Relaxed structures: ScCd2InO5

In ScCd2InO5, every Sc atom was replaced by Al or Y. Each began in the structure of ScCd2InO5, and the atoms and the lattice relaxed within its symmetry.

ScCd2InO5 (P63/mmc), relaxed in r2SCAN (VASP):
{"group": "P6_3/mmc", "cell": {"a": 3.517, "c": 24.353}, "sites": [["Cd", "4f", "1/3", "2/3", 0.6286], ["In", "2b", 0, 0, 0.25], ["O", "2d", "1/3", "2/3", 0.75], ["O", "4e", 0, 0, 0.1612], ["O", "4f", "1/3", "2/3", 0.5382], ["Sc", "2a", 0, 0, 0]]}

ScCd2InO5 (P63/mmc), relaxed in PBEsol (VASP):
{"group": "P6_3/mmc", "cell": {"a": 3.507, "c": 24.216}, "sites": [["Cd", "4f", "1/3", "2/3", 0.6281], ["In", "2b", 0, 0, 0.25], ["O", "2d", "1/3", "2/3", 0.75], ["O", "4e", 0, 0, 0.1607], ["O", "4f", "1/3", "2/3", 0.5378], ["Sc", "2a", 0, 0, 0]]}

AlCd2InO5 (P63/mmc), unstable to distortion according to a learned potential, relaxed in PBEsol (VASP):
{"group": "P6_3/mmc", "cell": {"a": 3.412, "c": 24.37}, "sites": [["Al", "2a", 0, 0, 0], ["Cd", "4f", "1/3", "2/3", 0.6242], ["In", "2b", 0, 0, 0.25], ["O", "2d", "1/3", "2/3", 0.75], ["O", "4e", 0, 0, 0.1604], ["O", "4f", "1/3", "2/3", 0.5339]]}

YCd2InO5 (P63/mmc), relaxed in PBEsol (VASP):
{"group": "P6_3/mmc", "cell": {"a": 3.613, "c": 24.007}, "sites": [["Cd", "4f", "1/3", "2/3", 0.6324], ["In", "2b", 0, 0, 0.25], ["O", "2d", "1/3", "2/3", 0.75], ["O", "4e", 0, 0, 0.1609], ["O", "4f", "1/3", "2/3", 0.5415], ["Y", "2a", 0, 0, 0]]}

AlCd2InO5 (P63/mmc), held on the lattice of ScCd2InO5, relaxed in r2SCAN (VASP):
{"group": "P6_3/mmc", "cell": {"a": 3.517, "c": 24.353}, "sites": [["Al", "2a", 0, 0, 0], ["Cd", "4f", "1/3", "2/3", 0.626], ["In", "2b", 0, 0, 0.25], ["O", "2d", "1/3", "2/3", 0.75], ["O", "4e", 0, 0, 0.1601], ["O", "4f", "1/3", "2/3", 0.534]]}

AlCd2InO5 (P63/mmc), held on the lattice of ScCd2InO5, relaxed in PBEsol (VASP):
{"group": "P6_3/mmc", "cell": {"a": 3.507, "c": 24.216}, "sites": [["Al", "2a", 0, 0, 0], ["Cd", "4f", "1/3", "2/3", 0.6258], ["In", "2b", 0, 0, 0.25], ["O", "2d", "1/3", "2/3", 0.75], ["O", "4e", 0, 0, 0.1597], ["O", "4f", "1/3", "2/3", 0.5338]]}
